Relaxed structures: C6H15N3O7

Hydrostatic pressure was applied to C6H15N3O7. The atoms and the lattice relaxed at each pressure.

C6H15N3O7 (P21), relaxed in rVV10 (our DFT code):
{"group": "P2_1", "cell": {"a": 7.586, "b": 5.467, "c": 12.78, "beta": 94.9}, "sites": [["C", "2a", 0.0667, 0.451, 0.1204], ["C", "2a", 0.2079, 0.0617, 0.4641], ["C", "2a", 0.2556, 0.1969, 0.5671], ["C", "2a", 0.262, 0.3789, 0.1354], ["C", "2a", 0.2819, 0.0988, 0.1293], ["C", "2a", 0.4483, 0.1439, 0.6067], ["H", "2a", 0.0041, 0.8626, 0.8189], ["H", "2a", 0.0056, 0.3927, 0.0433], ["H", "2a", 0.0071, 0.1779, 0.6244], ["H", "2a", 0.0519, 0.6497, 0.1279], ["H", "2a", 0.1376, 0.9251, 0.656], ["H", "2a", 0.1748, 0.1941, 0.7197], ["H", "2a", 0.2343, 0.3933, 0.5547], ["H", "2a", 0.2413, 0.0886, 0.3085], ["H", "2a", 0.3208, 0.4328, 0.9779], ["H", "2a", 0.321, 0.4452, 0.2114], ["H", "2a", 0.3379, 0.692, 0.0521], ["H", "2a", 0.463, 0.6939, 0.4532], ["H", "2a", 0.4672, 0.9487, 0.6244], ["H", "2a", 0.4872, 0.2495, 0.6781], ["H", "2a", 0.4946, 0.4704, 0.0643], ["N", "2a", 0.1345, 0.1156, 0.6472], ["N", "2a", 0.2597, 0.5981, 0.7861], ["N", "2a", 0.36, 0.5003, 0.0527], ["O", "2a", 0.1474, 0.851, 0.4632], ["O", "2a", 0.159, 0.6189, 0.7011], ["O", "2a", 0.2479, 0.1886, 0.3822], ["O", "2a", 0.2577, 0.9735, 0.2115], ["O", "2a", 0.2696, 0.3885, 0.832], ["O", "2a", 0.3113, 0.006, 0.042], ["O", "2a", 0.3454, 0.7789, 0.8238]]}

C6H15N3O7 (P21), at 0.5 GPa, relaxed in rVV10 (our DFT code):
{"group": "P2_1", "cell": {"a": 7.462, "b": 5.442, "c": 12.732, "beta": 94.82}, "sites": [["C", "2a", 0.0627, 0.4559, 0.122], ["C", "2a", 0.2074, 0.061, 0.4644], ["C", "2a", 0.2567, 0.1949, 0.5678], ["C", "2a", 0.2609, 0.3832, 0.1359], ["C", "2a", 0.2798, 0.1024, 0.129], ["C", "2a", 0.4519, 0.1393, 0.607], ["H", "2a", 0.0007, 0.8974, 0.9549], ["H", "2a", 0.0044, 0.1759, 0.6251], ["H", "2a", 0.0085, 0.8674, 0.8167], ["H", "2a", 0.0481, 0.6555, 0.1295], ["H", "2a", 0.1365, 0.921, 0.656], ["H", "2a", 0.1751, 0.1894, 0.721], ["H", "2a", 0.2358, 0.3923, 0.5556], ["H", "2a", 0.2384, 0.0893, 0.308], ["H", "2a", 0.3199, 0.435, 0.9778], ["H", "2a", 0.3217, 0.4485, 0.2121], ["H", "2a", 0.3356, 0.6972, 0.0512], ["H", "2a", 0.4573, 0.6857, 0.4533], ["H", "2a", 0.469, 0.9433, 0.6255], ["H", "2a", 0.4926, 0.2465, 0.6781], ["H", "2a", 0.4962, 0.4765, 0.0641], ["N", "2a", 0.1336, 0.1124, 0.6479], ["N", "2a", 0.2611, 0.5941, 0.7861], ["N", "2a", 0.3592, 0.5049, 0.0525], ["O", "2a", 0.1485, 0.8477, 0.4635], ["O", "2a", 0.1584, 0.6139, 0.701], ["O", "2a", 0.2448, 0.1901, 0.3822], ["O", "2a", 0.255, 0.9751, 0.2111], ["O", "2a", 0.2724, 0.3837, 0.8325], ["O", "2a", 0.3084, 0.0103, 0.0409], ["O", "2a", 0.3465, 0.7771, 0.8242]]}

C6H15N3O7 (P21), at 0.5 GPa, relaxed in BEEF-vdW (VASP):
{"group": "P2_1", "cell": {"a": 7.846, "b": 5.5, "c": 12.979, "beta": 94.45}, "sites": [["C", "2a", 0.0713, 0.4455, 0.1176], ["C", "2a", 0.206, 0.0625, 0.4642], ["C", "2a", 0.2534, 0.1961, 0.5656], ["C", "2a", 0.2601, 0.3779, 0.1359], ["C", "2a", 0.2825, 0.0993, 0.1327], ["C", "2a", 0.4393, 0.1422, 0.6036], ["H", "2a", 0.0009, 0.3566, 0.1758], ["H", "2a", 0.014, 0.1737, 0.6235], ["H", "2a", 0.0182, 0.3854, 0.0416], ["H", "2a", 0.0538, 0.6412, 0.1242], ["H", "2a", 0.1418, 0.931, 0.6562], ["H", "2a", 0.1736, 0.1997, 0.715], ["H", "2a", 0.2339, 0.3901, 0.5535], ["H", "2a", 0.2395, 0.0954, 0.3127], ["H", "2a", 0.3124, 0.4484, 0.2101], ["H", "2a", 0.3217, 0.4329, 0.9824], ["H", "2a", 0.3395, 0.686, 0.0554], ["H", "2a", 0.4563, 0.9501, 0.6223], ["H", "2a", 0.4765, 0.6882, 0.4563], ["H", "2a", 0.4777, 0.2493, 0.6723], ["H", "2a", 0.4864, 0.4645, 0.0678], ["N", "2a", 0.1366, 0.1177, 0.6453], ["N", "2a", 0.2594, 0.6031, 0.7863], ["N", "2a", 0.3584, 0.4973, 0.0553], ["O", "2a", 0.1459, 0.8547, 0.4626], ["O", "2a", 0.1687, 0.6238, 0.7008], ["O", "2a", 0.2455, 0.1908, 0.3841], ["O", "2a", 0.2573, 0.9804, 0.2147], ["O", "2a", 0.2646, 0.3962, 0.8315], ["O", "2a", 0.3156, 0.0046, 0.0481], ["O", "2a", 0.3398, 0.7824, 0.8247]]}

C6H15N3O7 (P21), at 0.5 GPa, relaxed in r2SCAN+D3(BJ) (VASP):
{"group": "P2_1", "cell": {"a": 7.409, "b": 5.37, "c": 12.601, "beta": 94.44}, "sites": [["C", "2a", 0.062, 0.4566, 0.1217], ["C", "2a", 0.2044, 0.0604, 0.4638], ["C", "2a", 0.2538, 0.1955, 0.5673], ["C", "2a", 0.2609, 0.3867, 0.1372], ["C", "2a", 0.28, 0.1046, 0.1296], ["C", "2a", 0.45, 0.1402, 0.6048], ["H", "2a", 0.0017, 0.3954, 0.0443], ["H", "2a", 0.0036, 0.1722, 0.6268], ["H", "2a", 0.0103, 0.8669, 0.8169], ["H", "2a", 0.0456, 0.6575, 0.1287], ["H", "2a", 0.1374, 0.9172, 0.6562], ["H", "2a", 0.1754, 0.1863, 0.7216], ["H", "2a", 0.2316, 0.3941, 0.5554], ["H", "2a", 0.2373, 0.0877, 0.3057], ["H", "2a", 0.3197, 0.4526, 0.214], ["H", "2a", 0.3219, 0.437, 0.9792], ["H", "2a", 0.3357, 0.7024, 0.0518], ["H", "2a", 0.4606, 0.6875, 0.4568], ["H", "2a", 0.4673, 0.9427, 0.6232], ["H", "2a", 0.4918, 0.2477, 0.676], ["H", "2a", 0.4969, 0.4814, 0.0655], ["N", "2a", 0.1331, 0.1095, 0.6486], ["N", "2a", 0.2635, 0.5901, 0.7878], ["N", "2a", 0.3601, 0.5089, 0.0538], ["O", "2a", 0.1444, 0.8458, 0.4635], ["O", "2a", 0.1607, 0.6096, 0.7034], ["O", "2a", 0.2422, 0.1892, 0.3811], ["O", "2a", 0.255, 0.9747, 0.2116], ["O", "2a", 0.2754, 0.3797, 0.834], ["O", "2a", 0.3083, 0.0131, 0.0408], ["O", "2a", 0.3496, 0.7736, 0.8249]]}

C6H15N3O7 (P21), at 1 GPa, relaxed in rVV10 (our DFT code):
{"group": "P2_1", "cell": {"a": 7.38, "b": 5.408, "c": 12.688, "beta": 94.64}, "sites": [["C", "2a", 0.0583, 0.4598, 0.1202], ["C", "2a", 0.2059, 0.0602, 0.4648], ["C", "2a", 0.2564, 0.1935, 0.5688], ["C", "2a", 0.2587, 0.3875, 0.1366], ["C", "2a", 0.2781, 0.1052, 0.1293], ["C", "2a", 0.4541, 0.1368, 0.6073], ["H", "2a", 0.0011, 0.1725, 0.627], ["H", "2a", 0.0027, 0.9001, 0.9575], ["H", "2a", 0.0158, 0.8708, 0.8191], ["H", "2a", 0.0426, 0.6605, 0.1273], ["H", "2a", 0.1343, 0.9153, 0.6561], ["H", "2a", 0.1744, 0.1836, 0.7224], ["H", "2a", 0.2348, 0.0903, 0.3075], ["H", "2a", 0.2349, 0.3922, 0.5572], ["H", "2a", 0.318, 0.4531, 0.2135], ["H", "2a", 0.323, 0.4365, 0.9787], ["H", "2a", 0.335, 0.7024, 0.0512], ["H", "2a", 0.4549, 0.6829, 0.4539], ["H", "2a", 0.4713, 0.9396, 0.6259], ["H", "2a", 0.4964, 0.2444, 0.6784], ["H", "2a", 0.4988, 0.4829, 0.0661], ["N", "2a", 0.1318, 0.1081, 0.649], ["N", "2a", 0.2624, 0.5901, 0.7862], ["N", "2a", 0.3602, 0.5092, 0.0535], ["O", "2a", 0.1493, 0.8443, 0.4635], ["O", "2a", 0.156, 0.6088, 0.7022], ["O", "2a", 0.2402, 0.192, 0.3821], ["O", "2a", 0.2539, 0.9757, 0.2115], ["O", "2a", 0.2759, 0.3793, 0.8331], ["O", "2a", 0.3055, 0.0149, 0.0403], ["O", "2a", 0.3498, 0.7745, 0.8227]]}

C6H15N3O7 (P21), at 1 GPa, relaxed in BEEF-vdW (VASP):
{"group": "P2_1", "cell": {"a": 7.725, "b": 5.469, "c": 12.902, "beta": 94.26}, "sites": [["C", "2a", 0.0662, 0.4504, 0.1164], ["C", "2a", 0.2054, 0.0609, 0.4643], ["C", "2a", 0.2536, 0.1939, 0.5662], ["C", "2a", 0.2574, 0.3823, 0.1361], ["C", "2a", 0.2796, 0.1026, 0.132], ["C", "2a", 0.4422, 0.1391, 0.6038], ["H", "2a", 0.007, 0.8603, 0.826], ["H", "2a", 0.0109, 0.1712, 0.625], ["H", "2a", 0.0146, 0.3909, 0.0395], ["H", "2a", 0.0482, 0.6471, 0.1233], ["H", "2a", 0.14, 0.9256, 0.6564], ["H", "2a", 0.1734, 0.194, 0.7168], ["H", "2a", 0.2338, 0.389, 0.5546], ["H", "2a", 0.2369, 0.0957, 0.3116], ["H", "2a", 0.3088, 0.4522, 0.2112], ["H", "2a", 0.3239, 0.4361, 0.9826], ["H", "2a", 0.3387, 0.692, 0.0553], ["H", "2a", 0.4589, 0.946, 0.6228], ["H", "2a", 0.4725, 0.6841, 0.4569], ["H", "2a", 0.4818, 0.2472, 0.6725], ["H", "2a", 0.4889, 0.4709, 0.0695], ["N", "2a", 0.1352, 0.1136, 0.6465], ["N", "2a", 0.2617, 0.5987, 0.7865], ["N", "2a", 0.359, 0.5024, 0.0559], ["O", "2a", 0.1471, 0.8503, 0.4627], ["O", "2a", 0.1667, 0.6178, 0.7018], ["O", "2a", 0.2426, 0.1919, 0.3837], ["O", "2a", 0.2544, 0.9807, 0.214], ["O", "2a", 0.2693, 0.3914, 0.8325], ["O", "2a", 0.3124, 0.0089, 0.0465], ["O", "2a", 0.3443, 0.78, 0.8234]]}

C6H15N3O7 (P21), at 1 GPa, relaxed in r2SCAN+D3(BJ) (VASP):
{"group": "P2_1", "cell": {"a": 7.327, "b": 5.343, "c": 12.541, "beta": 94.26}, "sites": [["C", "2a", 0.0577, 0.4604, 0.1199], ["C", "2a", 0.2028, 0.0595, 0.4639], ["C", "2a", 0.2534, 0.1934, 0.568], ["C", "2a", 0.2585, 0.3911, 0.1376], ["C", "2a", 0.2778, 0.1079, 0.1293], ["C", "2a", 0.4518, 0.1373, 0.6044], ["H", "2a", 0.0002, 0.3991, 0.0415], ["H", "2a", 0.0011, 0.1692, 0.6286], ["H", "2a", 0.018, 0.8695, 0.8197], ["H", "2a", 0.0399, 0.6621, 0.1267], ["H", "2a", 0.1358, 0.9119, 0.6565], ["H", "2a", 0.1756, 0.1803, 0.7234], ["H", "2a", 0.2305, 0.3931, 0.5565], ["H", "2a", 0.2342, 0.0884, 0.305], ["H", "2a", 0.3153, 0.4569, 0.2153], ["H", "2a", 0.3259, 0.439, 0.98], ["H", "2a", 0.3352, 0.7081, 0.0518], ["H", "2a", 0.4586, 0.6835, 0.4582], ["H", "2a", 0.4694, 0.939, 0.6232], ["H", "2a", 0.4953, 0.2461, 0.6755], ["H", "2a", 0.4994, 0.4885, 0.068], ["N", "2a", 0.1321, 0.1054, 0.6499], ["N", "2a", 0.266, 0.5863, 0.7879], ["N", "2a", 0.3612, 0.514, 0.0548], ["O", "2a", 0.1449, 0.8422, 0.4635], ["O", "2a", 0.1583, 0.6041, 0.7048], ["O", "2a", 0.2377, 0.1911, 0.3809], ["O", "2a", 0.2524, 0.9751, 0.2114], ["O", "2a", 0.2815, 0.3755, 0.8348], ["O", "2a", 0.3058, 0.0174, 0.0398], ["O", "2a", 0.3537, 0.7722, 0.8233]]}

C6H15N3O7 (P21), at 2 GPa, relaxed in rVV10 (our DFT code):
{"group": "P2_1", "cell": {"a": 7.246, "b": 5.359, "c": 12.573, "beta": 94.39}, "sites": [["C", "2a", 0.0536, 0.4658, 0.1193], ["C", "2a", 0.2054, 0.0588, 0.4652], ["C", "2a", 0.2561, 0.1912, 0.5701], ["C", "2a", 0.2569, 0.3938, 0.1375], ["C", "2a", 0.276, 0.1097, 0.1292], ["C", "2a", 0.4566, 0.1316, 0.608], ["H", "2a", 0.0028, 0.6699, 0.3709], ["H", "2a", 0.0052, 0.9055, 0.9595], ["H", "2a", 0.0243, 0.8751, 0.8207], ["H", "2a", 0.0366, 0.6681, 0.1263], ["H", "2a", 0.1316, 0.9088, 0.6564], ["H", "2a", 0.1741, 0.1756, 0.7254], ["H", "2a", 0.2332, 0.0922, 0.3066], ["H", "2a", 0.2348, 0.3918, 0.5593], ["H", "2a", 0.315, 0.4597, 0.2154], ["H", "2a", 0.3267, 0.4386, 0.9795], ["H", "2a", 0.3337, 0.7105, 0.0505], ["H", "2a", 0.4506, 0.6751, 0.4542], ["H", "2a", 0.4719, 0.9327, 0.6272], ["H", "2a", 0.4973, 0.9932, 0.9317], ["H", "2a", 0.4989, 0.7409, 0.3208], ["N", "2a", 0.1299, 0.1034, 0.6509], ["N", "2a", 0.2651, 0.5843, 0.7875], ["N", "2a", 0.3616, 0.5162, 0.0544], ["O", "2a", 0.1513, 0.8387, 0.4639], ["O", "2a", 0.1525, 0.601, 0.7049], ["O", "2a", 0.2362, 0.1953, 0.3821], ["O", "2a", 0.2525, 0.9758, 0.2114], ["O", "2a", 0.283, 0.3722, 0.835], ["O", "2a", 0.3016, 0.0197, 0.0388], ["O", "2a", 0.3544, 0.7719, 0.8222]]}

C6H15N3O7 (P21), at 2 GPa, relaxed in BEEF-vdW (VASP):
{"group": "P2_1", "cell": {"a": 7.55, "b": 5.416, "c": 12.751, "beta": 93.74}, "sites": [["C", "2a", 0.0586, 0.4576, 0.113], ["C", "2a", 0.2039, 0.0587, 0.4644], ["C", "2a", 0.253, 0.3889, 0.1365], ["C", "2a", 0.2533, 0.1909, 0.5675], ["C", "2a", 0.2753, 0.1073, 0.1309], ["C", "2a", 0.4461, 0.1344, 0.6036], ["H", "2a", 0.0058, 0.1681, 0.6281], ["H", "2a", 0.0128, 0.4018, 0.0338], ["H", "2a", 0.0215, 0.8631, 0.8321], ["H", "2a", 0.0394, 0.6554, 0.1215], ["H", "2a", 0.1359, 0.9173, 0.657], ["H", "2a", 0.1728, 0.1844, 0.7202], ["H", "2a", 0.2316, 0.0958, 0.3093], ["H", "2a", 0.2329, 0.3879, 0.5564], ["H", "2a", 0.3008, 0.4579, 0.2133], ["H", "2a", 0.3311, 0.4407, 0.9834], ["H", "2a", 0.3382, 0.7018, 0.0553], ["H", "2a", 0.4624, 0.9399, 0.6234], ["H", "2a", 0.4675, 0.6774, 0.4588], ["H", "2a", 0.4883, 0.2443, 0.6724], ["H", "2a", 0.4937, 0.482, 0.0738], ["N", "2a", 0.1325, 0.1073, 0.6488], ["N", "2a", 0.2659, 0.5915, 0.7865], ["N", "2a", 0.3613, 0.5108, 0.0575], ["O", "2a", 0.1482, 0.8438, 0.463], ["O", "2a", 0.1611, 0.6085, 0.7045], ["O", "2a", 0.237, 0.1938, 0.3828], ["O", "2a", 0.2489, 0.9804, 0.2129], ["O", "2a", 0.2782, 0.384, 0.8342], ["O", "2a", 0.3082, 0.0157, 0.0436], ["O", "2a", 0.3529, 0.7758, 0.8197]]}

C6H15N3O7 (P21), at 2 GPa, relaxed in r2SCAN+D3(BJ) (VASP):
{"group": "P2_1", "cell": {"a": 7.221, "b": 5.282, "c": 12.396, "beta": 93.89}, "sites": [["C", "2a", 0.0512, 0.4681, 0.1138], ["C", "2a", 0.2002, 0.0568, 0.4645], ["C", "2a", 0.2526, 0.1893, 0.5698], ["C", "2a", 0.2534, 0.399, 0.1384], ["C", "2a", 0.2739, 0.1135, 0.1288], ["C", "2a", 0.4546, 0.1331, 0.6039], ["H", "2a", 0.0013, 0.6641, 0.3666], ["H", "2a", 0.0044, 0.411, 0.032], ["H", "2a", 0.0308, 0.6711, 0.1224], ["H", "2a", 0.0342, 0.8709, 0.8306], ["H", "2a", 0.1324, 0.9008, 0.6573], ["H", "2a", 0.1779, 0.1666, 0.7276], ["H", "2a", 0.2277, 0.0891, 0.3036], ["H", "2a", 0.2283, 0.3912, 0.5592], ["H", "2a", 0.3033, 0.4647, 0.2184], ["H", "2a", 0.3352, 0.7193, 0.052], ["H", "2a", 0.3382, 0.4424, 0.9827], ["H", "2a", 0.4573, 0.6766, 0.4614], ["H", "2a", 0.4731, 0.9334, 0.6242], ["H", "2a", 0.496, 0.0033, 0.9239], ["H", "2a", 0.498, 0.7459, 0.3258], ["N", "2a", 0.1312, 0.0966, 0.653], ["N", "2a", 0.2703, 0.5779, 0.7886], ["N", "2a", 0.3647, 0.5239, 0.058], ["O", "2a", 0.145, 0.8352, 0.4635], ["O", "2a", 0.1497, 0.5923, 0.7103], ["O", "2a", 0.2309, 0.1938, 0.3809], ["O", "2a", 0.2476, 0.9753, 0.2105], ["O", "2a", 0.2945, 0.367, 0.8366], ["O", "2a", 0.3032, 0.0261, 0.0377], ["O", "2a", 0.3613, 0.7686, 0.8189]]}
